Relaxed structures: AgCu8

The crystal structure of AgCu8 was changed from P-31m to C2/m, R-3 or I4/mmm. The composition was held, and the atoms and the lattice relaxed within each structure's symmetry.

AgCu8 (I4/mmm), relaxed in r2SCAN (VASP):
{"group": "I4/mmm", "cell": {"a": 2.612, "c": 32.072}, "sites": [["Ag", "2a", 0, 0, 0], ["Cu", "4e", 0, 0, 0.1168], ["Cu", "4e", 0, 0, 0.2233], ["Cu", "4e", 0, 0, 0.33], ["Cu", "4e", 0, 0, 0.4364]]}

AgCu8 (I4/mmm), relaxed in PBEsol (VASP):
{"group": "I4/mmm", "cell": {"a": 2.596, "c": 31.985}, "sites": [["Ag", "2a", 0, 0, 0], ["Cu", "4e", 0, 0, 0.1163], ["Cu", "4e", 0, 0, 0.2232], ["Cu", "4e", 0, 0, 0.3302], ["Cu", "4e", 0, 0, 0.4371]]}
